Relaxed structures: Hf3InN4

In Hf3InN4, every Hf atom was replaced by Sc, Ti or V. Each began in the structure of Hf3InN4, and the atoms and the lattice relaxed within its symmetry.

Ti3InN4 (Pm-3m), held on the lattice of Hf3InN4, spin-polarized, relaxed in PBE:
{"group": "Pm-3m", "cell": {"a": 4.609}, "sites": [["In", "1b", 0.5, 0.5, 0.5], ["N", "1a", 0, 0, 0], ["N", "3c", 0, 0.5, 0.5], ["Ti", "3d", 0, 0, 0.5]]}
